Relaxed structures: In2GaAl2As5

Films of In2GaAl2As5 with (010) faces were cut to different thicknesses. Each has the bulk's composition, and bare surfaces. Indices refer to the conventional cell of the ordered crystal (Cm). The in-plane lattice was held at the bulk's, and all atoms relaxed.

In2GaAl2As5 (Cm), relaxed in PBEsol (VASP):
{"group": "Cm", "cell": {"a": 13.678, "b": 4.126, "c": 10.115, "beta": 119.48}, "sites": [["Al", "2a", 0.101, 0.5, 0.4005], ["Al", "2a", 0.3062, 0.5, 0.2113], ["As", "2a", 0.1126, 0.5, 0.1656], ["As", "2a", 0.1983, 0, 0.538], ["As", "2a", 0.2995, 0.5, 0.9649], ["As", "2a", 0.4043, 0, 0.3512], ["As", "2a", 0.4854, 0.5, 0.7315], ["Ga", "2a", 0.394, 0, 0.5887], ["In", "2a", 0.0026, 0, 0.0018], ["In", "2a", 0.1962, 0, 0.7965]]}

The (010) surface of In2GaAl2As5 (Cm), 4.1 Å film, relaxed in PBEsol (VASP):
20
Lattice="12.3788 -0.0001 0 -2.7651 9.7298 0 0 0 15.0632" pbc="T T F"
As 2.905 3.165 6.117
As 4.197 7.264 6.105
As 8.535 1.534 6.266
As -1.119 9.108 6.273
As 9.894 5.303 6.45
In 4.581 4.894 7.141
Al 3.249 0.991 7.171
Al -0.879 6.928 7.344
In 5.93 8.842 7.258
Ga 10.084 3.05 7.378
Al 6.693 2.063 7.719
Ga 2.512 7.915 7.685
In 1.124 3.977 7.805
In 12.153 0.03 7.922
Al 8.056 5.856 7.892
As 5.087 0.438 8.614
As 6.453 4.243 8.791
As 0.963 6.399 8.797
As 7.711 8.03 8.946
As -0.61 2.399 8.958

The (010) surface of In2GaAl2As5 (Cm), 6.2 Å film, relaxed in PBEsol (VASP):
30
Lattice="12.3788 -0.0001 0 -2.7651 9.7298 0 0 0 17.1264" pbc="T T F"
As 2.717 3.195 6.165
As -1.239 9.171 6.199
As 8.185 1.663 6.308
As 9.657 5.407 6.344
As 3.878 7.358 6.275
In 4.588 4.896 6.808
In 5.922 8.883 6.835
Al 3.296 0.954 6.921
Ga 10.043 3.086 6.958
Al -0.867 6.888 6.958
As 5.064 0.443 8.563
Al 7.12 1.927 8.563
As -0.62 2.363 8.563
In 1.637 3.733 8.563
As 6.476 4.317 8.563
Al 8.547 5.728 8.563
As 0.901 6.316 8.563
Ga 2.954 7.746 8.563
As 7.756 8.081 8.563
In -2.448 9.586 8.563
Al 3.296 0.954 10.206
Ga 10.043 3.086 10.169
Al -0.867 6.888 10.168
In 4.588 4.896 10.319
In 5.922 8.883 10.291
As 8.185 1.663 10.819
As 9.657 5.407 10.782
As 3.878 7.358 10.851
As -1.239 9.171 10.928
As 2.717 3.195 10.961

The (010) surface of In2GaAl2As5 (Cm), 8.3 Å film, relaxed in PBEsol (VASP):
40
Lattice="12.3788 -0.0001 0 -2.7651 9.7298 0 0 0 19.1896" pbc="T T F"
As 2.741 3.202 6.134
As -1.225 9.174 6.159
As 8.188 1.645 6.281
As 9.668 5.398 6.329
As 3.86 7.351 6.273
In 4.543 4.915 6.944
Al 3.229 0.981 7.023
In 5.852 8.89 6.97
Ga 9.977 3.097 7.065
Al -0.939 6.926 7.069
Al 7.03 1.922 8.444
In 1.499 3.822 8.383
In -2.582 9.659 8.379
Al 8.469 5.746 8.451
Ga 2.82 7.788 8.461
As 4.989 0.474 8.641
As 11.677 2.407 8.644
As 6.451 4.315 8.614
As 7.706 8.083 8.602
As 0.799 6.366 8.67
As 8.371 1.501 10.519
As 9.796 5.339 10.549
As 4.105 7.272 10.545
As 2.9 3.218 10.588
As -1.121 9.18 10.576
Al 3.662 0.881 10.738
Ga 10.392 2.923 10.729
Al -0.542 6.787 10.746
In 4.99 4.795 10.811
In 6.306 8.687 10.807
Al 6.633 2.062 12.12
Ga 2.405 7.962 12.125
In 12.114 0.05 12.246
In 1.045 4.025 12.219
Al 8.036 5.846 12.167
As 4.861 0.533 12.86
As 11.432 2.486 12.917
As 0.616 6.51 12.908
As 6.347 4.31 13.031
As 7.548 8.067 13.056
